Magnetic moments of KMnAl10O17 (R3m)

The starting structure is that of KAl11O17 (R3m), with the Al on one of its sites replaced by Mn.

VASP relaxed the atoms and the lattice in PBE+U, with PBE PAW potentials (O, Al, K_sv, Mn_pv), a 520 eV cutoff, Gaussian smearing of 0.05 eV, U = 3.9 eV on Mn d and 5×5×5 k-points along the computed cell's own vectors. r2SCAN was run once at that geometry, with no U, from the same starting spins. The spins are collinear and spin–orbit coupling is left out, so no moment has an orbital part. An atom's moment is the part within a sphere round it, so the atoms' moments needn't add up to the cell's. In a test, such moments on V to Ni lay typically 0.2 to 0.4 μB from measured ordered moments.

Computing times, on virtual CPUs of a shared Intel Xeon server
Method | k-points | Work | Runs | Total CPU time
PBE+U (VASP) | 5×5×5 | 1 cell of 29 atoms, relaxed | 4 | 2.7 h
r2SCAN (VASP) | 5×5×5 | 1 cell of 29 atoms, fixed geometry | 1 | 58 min
A total includes any relaxation, mostly from another method's geometry, and further runs for band edges, spin states, other properties or references, whose cells and meshes can differ.

In a metal, r2SCAN tends to overstate moments. The PBE+U formation energy is against the pure elements, each relaxed by the same method but with no U on Mn. It includes the fitted corrections of Wang et al. (2021) that the Materials Project uses: −0.687 eV for each O and −1.668 eV for each Mn. In a test on known compounds, such values lay typically 0.05 eV per atom from measured enthalpies, and over 0.18 in one case of ten. It doesn't show whether the crystal is stable against other compounds.

Net spin moment of the 29-atom cell: PBE+U gives 4.00 μB, r2SCAN gives 4.00 μB
Formation energy: PBE+U gives −3.221 eV/atom
Volume: PBE+U gives 11.19 Å³ per atom

In PBE+U the state given has parallel spins, and no gap or one of under 0.1 eV. Its spins started with sizes of 5 μB on Mn. The crystal was relaxed from a start with parallel spins. No other order was tried, so the true one is left open. The relaxation kept the symmetry of the atoms and their starting spins. Any distortions of under 0.02 Å were then averaged out.

The crystal is trigonal, R3m (No. 160, hexagonal axes), with a = 5.685 Å, c = 34.784 Å. These and the sites are of the conventional cell, and the computed one has 29 atoms.

Element | Site | Position | Spin moment in PBE+U (μB) | Spin moment in r2SCAN (μB)
O | 3a | 0, 0, 0.7080 | 0.02 | 0.06
O | 3a | 0, 0, 0.9041 | −0.02 | 0.00
O | 9b | 0.1573, 0.3147, 0.0326 | 0.00 | 0.00
O | 9b | 0.5191, 0.0382, 0.2984 | −0.09 | −0.04
O | 9b | 0.1646, 0.3293, 0.2369 | 0.00 | 0.00
O | 9b | 0.0001, 0.5001, 0.0972 | −0.01 | 0.00
O | 3a | 0, 0, 0.5006 | −0.01 | 0.00
O | 3a | 0, 0, 0.2963 | 0.00 | 0.00
O | 3a | 0, 0, 0.0933 | 0.00 | 0.00
Al | 9b | 0.3400, 0.1700, 0.0718 | 0.00 | 0.00
Al | 3a | 0, 0, 0.0009 | 0.01 | 0.01
Al | 3a | 0, 0, 0.5501 | 0.00 | 0.00
Al | 3a | 0, 0, 0.4509 | 0.00 | 0.00
Al | 3a | 0, 0, 0.3496 | 0.00 | 0.00
Al | 9b | 0.3345, 0.1673, 0.2620 | 0.00 | 0.00
K | 3a | 0, 0, 0.1703 | 0.00 | 0.00
Mn | 3a | 0, 0, 0.6501 | 4.14 | 3.86